Relaxed structures: Sc2InAl2N5

In Sc2InAl2N5, a fraction x of the Al atoms was replaced by Ga. Every composition used one cell of 10 atoms with 2 of these sites, and the atoms and the lattice relaxed.

Sc2InAl2N5 (Imm2), relaxed in PBEsol (VASP):
{"group": "Imm2", "cell": {"a": 3.061, "b": 4.418, "c": 15.352}, "sites": [["Al", "2a", 0, 0, 0.204], ["Al", "2a", 0, 0, 0.799], ["In", "2a", 0, 0, 0.6032], ["N", "2b", 0, 0.5, 0.2132], ["N", "2b", 0, 0.5, 0.3947], ["N", "2b", 0, 0.5, 0.6094], ["N", "2b", 0, 0.5, 0.7917], ["N", "2b", 0, 0.5, 0.9934], ["Sc", "2a", 0, 0, 0.3927], ["Sc", "2a", 0, 0, 0.9987]]}

Sc2InAl2N5 (Imm2), relaxed in LDA (SIESTA):
{"group": "Imm2", "cell": {"a": 3.043, "b": 4.382, "c": 15.255}, "sites": [["Al", "2a", 0, 0, 0.204], ["Al", "2a", 0, 0, 0.7993], ["In", "2a", 0, 0, 0.6029], ["N", "2b", 0, 0.5, 0.2134], ["N", "2b", 0, 0.5, 0.3953], ["N", "2b", 0, 0.5, 0.6093], ["N", "2b", 0, 0.5, 0.792], ["N", "2b", 0, 0.5, 0.9927], ["Sc", "2a", 0, 0, 0.3926], ["Sc", "2a", 0, 0, 0.9986]]}

Sc2InAlGaN5 (Imm2), unstable to distortion according to a learned potential, relaxed in LDA (SIESTA):
{"group": "Imm2", "cell": {"a": 3.075, "b": 4.412, "c": 15.312}, "sites": [["Al", "2a", 0, 0, 0.8002], ["Ga", "2a", 0, 0, 0.2041], ["In", "2a", 0, 0, 0.6029], ["N", "2b", 0, 0.5, 0.2136], ["N", "2b", 0, 0.5, 0.395], ["N", "2b", 0, 0.5, 0.6049], ["N", "2b", 0, 0.5, 0.795], ["N", "2b", 0, 0.5, 0.9929], ["Sc", "2a", 0, 0, 0.3936], ["Sc", "2a", 0, 0, 0.9979]]}

Sc2InGa2N5 (Imm2), unstable to distortion according to a learned potential, relaxed in LDA (SIESTA):
{"group": "Imm2", "cell": {"a": 3.106, "b": 4.44, "c": 15.364}, "sites": [["Ga", "2a", 0, 0, 0.2033], ["Ga", "2a", 0, 0, 0.8011], ["In", "2a", 0, 0, 0.6013], ["N", "2b", 0, 0.5, 0.2105], ["N", "2b", 0, 0.5, 0.3993], ["N", "2b", 0, 0.5, 0.605], ["N", "2b", 0, 0.5, 0.7944], ["N", "2b", 0, 0.5, 0.9924], ["Sc", "2a", 0, 0, 0.3937], ["Sc", "2a", 0, 0, 0.9989]]}
